Relaxed structures: HfWTi2O8

A uniaxial stress strained HfWTi2O8 along [010]. Positive strain is tensile. Indices refer to the conventional cell of the ordered crystal (Cm). The atoms and the rest of the lattice relaxed, so that the only stress is the imposed one.

HfWTi2O8 (Cm), relaxed in LDA (our DFT code):
{"group": "Cm", "cell": {"a": 12.07, "b": 3.897, "c": 6.575, "beta": 106.3}, "sites": [["Hf", "2a", 0.103, 0, 0.7129], ["O", "2a", 0.0552, 0, 0.3627], ["O", "2a", 0.137, 0.5, 0.6991], ["O", "2a", 0.1405, 0, 0.0238], ["O", "2a", 0.2359, 0.5, 0.3579], ["O", "2a", 0.268, 0, 0.6558], ["O", "2a", 0.3536, 0.5, 0.993], ["O", "2a", 0.3802, 0, 0.2909], ["O", "2a", 0.4321, 0.5, 0.6166], ["Ti", "2a", 0.206, 0, 0.2964], ["Ti", "2a", 0.2986, 0.5, 0.7056], ["W", "2a", 0.3898, 0.5, 0.2854]]}

HfWTi2O8 (Cm), relaxed in PBEsol (SIESTA):
{"group": "Cm", "cell": {"a": 12.222, "b": 3.925, "c": 6.647, "beta": 106.38}, "sites": [["Hf", "2a", 0.1033, 0, 0.7109], ["O", "2a", 0.0555, 0, 0.3634], ["O", "2a", 0.1384, 0.5, 0.7014], ["O", "2a", 0.1392, 0, 0.0211], ["O", "2a", 0.2357, 0.5, 0.3568], ["O", "2a", 0.2677, 0, 0.6559], ["O", "2a", 0.3551, 0.5, 0.9937], ["O", "2a", 0.3792, 0, 0.2919], ["O", "2a", 0.4329, 0.5, 0.6172], ["Ti", "2a", 0.2033, 0, 0.2929], ["Ti", "2a", 0.3001, 0.5, 0.7082], ["W", "2a", 0.3896, 0.5, 0.2865]]}

HfWTi2O8 (Cm), +1.5% uniaxial strain along [010], relaxed in r2SCAN (our DFT code):
{"group": "Cm", "cell": {"a": 12.165, "b": 3.992, "c": 6.627, "beta": 106.19}, "sites": [["Hf", "2a", 0.1031, 0, 0.713], ["O", "2a", 0.0547, 0, 0.364], ["O", "2a", 0.1364, 0.5, 0.7014], ["O", "2a", 0.1408, 0, 0.0239], ["O", "2a", 0.2365, 0.5, 0.3547], ["O", "2a", 0.2671, 0, 0.656], ["O", "2a", 0.3542, 0.5, 0.994], ["O", "2a", 0.38, 0, 0.2911], ["O", "2a", 0.4319, 0.5, 0.6185], ["Ti", "2a", 0.2074, 0, 0.2953], ["Ti", "2a", 0.2976, 0.5, 0.7046], ["W", "2a", 0.3902, 0.5, 0.2836]]}

HfWTi2O8 (Cm), +1.5% uniaxial strain along [010], relaxed in LDA (our DFT code):
{"group": "Cm", "cell": {"a": 12.007, "b": 3.955, "c": 6.549, "beta": 106.24}, "sites": [["Hf", "2a", 0.1035, 0, 0.7137], ["O", "2a", 0.0556, 0, 0.3632], ["O", "2a", 0.135, 0.5, 0.6991], ["O", "2a", 0.1424, 0, 0.0253], ["O", "2a", 0.235, 0.5, 0.3559], ["O", "2a", 0.2679, 0, 0.6554], ["O", "2a", 0.3528, 0.5, 0.9925], ["O", "2a", 0.381, 0, 0.2913], ["O", "2a", 0.4316, 0.5, 0.6172], ["Ti", "2a", 0.209, 0, 0.2989], ["Ti", "2a", 0.2964, 0.5, 0.7028], ["W", "2a", 0.3899, 0.5, 0.2847]]}

HfWTi2O8 (Cm), +1.5% uniaxial strain along [010], relaxed in PBEsol (SIESTA):
{"group": "Cm", "cell": {"a": 12.155, "b": 3.984, "c": 6.621, "beta": 106.26}, "sites": [["Hf", "2a", 0.1037, 0, 0.7114], ["O", "2a", 0.0558, 0, 0.3641], ["O", "2a", 0.1362, 0.5, 0.7009], ["O", "2a", 0.1411, 0, 0.0225], ["O", "2a", 0.2351, 0.5, 0.3556], ["O", "2a", 0.2677, 0, 0.6559], ["O", "2a", 0.3539, 0.5, 0.9933], ["O", "2a", 0.38, 0, 0.2921], ["O", "2a", 0.4323, 0.5, 0.6178], ["Ti", "2a", 0.2067, 0, 0.295], ["Ti", "2a", 0.2977, 0.5, 0.7055], ["W", "2a", 0.3898, 0.5, 0.286]]}

HfWTi2O8 (Cm), +3% uniaxial strain along [010], relaxed in r2SCAN (our DFT code):
{"group": "Cm", "cell": {"a": 12.119, "b": 4.051, "c": 6.603, "beta": 106.13}, "sites": [["Hf", "2a", 0.1036, 0, 0.7136], ["O", "2a", 0.0549, 0, 0.3641], ["O", "2a", 0.135, 0.5, 0.7014], ["O", "2a", 0.1422, 0, 0.0251], ["O", "2a", 0.2362, 0.5, 0.3534], ["O", "2a", 0.2669, 0, 0.6553], ["O", "2a", 0.3535, 0.5, 0.9938], ["O", "2a", 0.3804, 0, 0.2915], ["O", "2a", 0.4316, 0.5, 0.6189], ["Ti", "2a", 0.2098, 0, 0.2973], ["Ti", "2a", 0.2956, 0.5, 0.7023], ["W", "2a", 0.3904, 0.5, 0.2833]]}

HfWTi2O8 (Cm), +3% uniaxial strain along [010], relaxed in LDA (our DFT code):
{"group": "Cm", "cell": {"a": 11.96, "b": 4.014, "c": 6.525, "beta": 106.16}, "sites": [["Hf", "2a", 0.104, 0, 0.7145], ["O", "2a", 0.0559, 0, 0.3635], ["O", "2a", 0.1333, 0.5, 0.6992], ["O", "2a", 0.1438, 0, 0.0265], ["O", "2a", 0.2345, 0.5, 0.3539], ["O", "2a", 0.2678, 0, 0.655], ["O", "2a", 0.352, 0.5, 0.9922], ["O", "2a", 0.3817, 0, 0.2917], ["O", "2a", 0.4312, 0.5, 0.6177], ["Ti", "2a", 0.2115, 0, 0.3011], ["Ti", "2a", 0.2943, 0.5, 0.7004], ["W", "2a", 0.3902, 0.5, 0.2843]]}

HfWTi2O8 (Cm), +3% uniaxial strain along [010], relaxed in PBEsol (SIESTA):
{"group": "Cm", "cell": {"a": 12.101, "b": 4.043, "c": 6.596, "beta": 106.16}, "sites": [["Hf", "2a", 0.1041, 0, 0.7123], ["O", "2a", 0.056, 0, 0.3645], ["O", "2a", 0.1345, 0.5, 0.7008], ["O", "2a", 0.1425, 0, 0.0239], ["O", "2a", 0.2348, 0.5, 0.3541], ["O", "2a", 0.2674, 0, 0.6553], ["O", "2a", 0.353, 0.5, 0.993], ["O", "2a", 0.3806, 0, 0.2922], ["O", "2a", 0.4318, 0.5, 0.6182], ["Ti", "2a", 0.2096, 0, 0.2972], ["Ti", "2a", 0.2955, 0.5, 0.703], ["W", "2a", 0.39, 0.5, 0.2854]]}

HfWTi2O8 (Cm), +4.5% uniaxial strain along [010], relaxed in r2SCAN (our DFT code):
{"group": "Cm", "cell": {"a": 12.082, "b": 4.11, "c": 6.583, "beta": 106.07}, "sites": [["Hf", "2a", 0.104, 0, 0.7144], ["O", "2a", 0.0552, 0, 0.3641], ["O", "2a", 0.1338, 0.5, 0.7015], ["O", "2a", 0.1434, 0, 0.026], ["O", "2a", 0.2361, 0.5, 0.3523], ["O", "2a", 0.2665, 0, 0.6545], ["O", "2a", 0.353, 0.5, 0.9936], ["O", "2a", 0.3805, 0, 0.292], ["O", "2a", 0.4314, 0.5, 0.6192], ["Ti", "2a", 0.2116, 0, 0.2992], ["Ti", "2a", 0.2938, 0.5, 0.7001], ["W", "2a", 0.3906, 0.5, 0.283]]}

HfWTi2O8 (Cm), +4.5% uniaxial strain along [010], relaxed in LDA (our DFT code):
{"group": "Cm", "cell": {"a": 11.922, "b": 4.072, "c": 6.504, "beta": 106.1}, "sites": [["Hf", "2a", 0.1044, 0, 0.7153], ["O", "2a", 0.0562, 0, 0.3637], ["O", "2a", 0.1321, 0.5, 0.6996], ["O", "2a", 0.1448, 0, 0.0276], ["O", "2a", 0.2344, 0.5, 0.3525], ["O", "2a", 0.2675, 0, 0.6544], ["O", "2a", 0.3514, 0.5, 0.9917], ["O", "2a", 0.3819, 0, 0.2921], ["O", "2a", 0.431, 0.5, 0.6181], ["Ti", "2a", 0.2134, 0, 0.3031], ["Ti", "2a", 0.2924, 0.5, 0.698], ["W", "2a", 0.3905, 0.5, 0.2839]]}

HfWTi2O8 (Cm), +4.5% uniaxial strain along [010], relaxed in PBEsol (SIESTA):
{"group": "Cm", "cell": {"a": 12.059, "b": 4.101, "c": 6.574, "beta": 106.08}, "sites": [["Hf", "2a", 0.1045, 0, 0.7132], ["O", "2a", 0.0562, 0, 0.3648], ["O", "2a", 0.1332, 0.5, 0.7009], ["O", "2a", 0.1438, 0, 0.025], ["O", "2a", 0.2346, 0.5, 0.3527], ["O", "2a", 0.2671, 0, 0.6546], ["O", "2a", 0.3524, 0.5, 0.9926], ["O", "2a", 0.381, 0, 0.2925], ["O", "2a", 0.4315, 0.5, 0.6187], ["Ti", "2a", 0.2119, 0, 0.2993], ["Ti", "2a", 0.2935, 0.5, 0.7007], ["W", "2a", 0.3903, 0.5, 0.285]]}

HfWTi2O8 (Cm), +4.5% uniaxial strain along [010], other dimensions held, relaxed in r2SCAN (our DFT code):
{"group": "Cm", "cell": {"a": 12.223, "b": 4.11, "c": 6.652, "beta": 106.28}, "sites": [["Hf", "2a", 0.1045, 0, 0.7127], ["O", "2a", 0.0537, 0, 0.3638], ["O", "2a", 0.1363, 0.5, 0.7013], ["O", "2a", 0.1432, 0, 0.0243], ["O", "2a", 0.2378, 0.5, 0.3531], ["O", "2a", 0.2656, 0, 0.6542], ["O", "2a", 0.353, 0.5, 0.9954], ["O", "2a", 0.3782, 0, 0.2927], ["O", "2a", 0.4322, 0.5, 0.6201], ["Ti", "2a", 0.2097, 0, 0.2962], ["Ti", "2a", 0.2959, 0.5, 0.7026], ["W", "2a", 0.3901, 0.5, 0.2836]]}

HfWTi2O8 (Cm), +4.5% uniaxial strain along [010], other dimensions held, relaxed in LDA (our DFT code):
{"group": "Cm", "cell": {"a": 12.071, "b": 4.072, "c": 6.576, "beta": 106.31}, "sites": [["Hf", "2a", 0.1049, 0, 0.7132], ["O", "2a", 0.0547, 0, 0.3632], ["O", "2a", 0.1349, 0.5, 0.6995], ["O", "2a", 0.1448, 0, 0.0256], ["O", "2a", 0.2362, 0.5, 0.3542], ["O", "2a", 0.2665, 0, 0.6537], ["O", "2a", 0.3513, 0.5, 0.9937], ["O", "2a", 0.3795, 0, 0.2929], ["O", "2a", 0.4318, 0.5, 0.6187], ["Ti", "2a", 0.2111, 0, 0.2997], ["Ti", "2a", 0.2947, 0.5, 0.7007], ["W", "2a", 0.3898, 0.5, 0.2848]]}

HfWTi2O8 (Cm), +4.5% uniaxial strain along [010], other dimensions held, relaxed in PBEsol (SIESTA):
{"group": "Cm", "cell": {"a": 12.222, "b": 4.101, "c": 6.647, "beta": 106.37}, "sites": [["Hf", "2a", 0.105, 0, 0.7107], ["O", "2a", 0.0546, 0, 0.3644], ["O", "2a", 0.1361, 0.5, 0.7007], ["O", "2a", 0.1436, 0, 0.0227], ["O", "2a", 0.2364, 0.5, 0.354], ["O", "2a", 0.2662, 0, 0.6542], ["O", "2a", 0.3524, 0.5, 0.9947], ["O", "2a", 0.3783, 0, 0.2936], ["O", "2a", 0.4324, 0.5, 0.6195], ["Ti", "2a", 0.2094, 0, 0.2958], ["Ti", "2a", 0.296, 0.5, 0.7036], ["W", "2a", 0.3895, 0.5, 0.286]]}
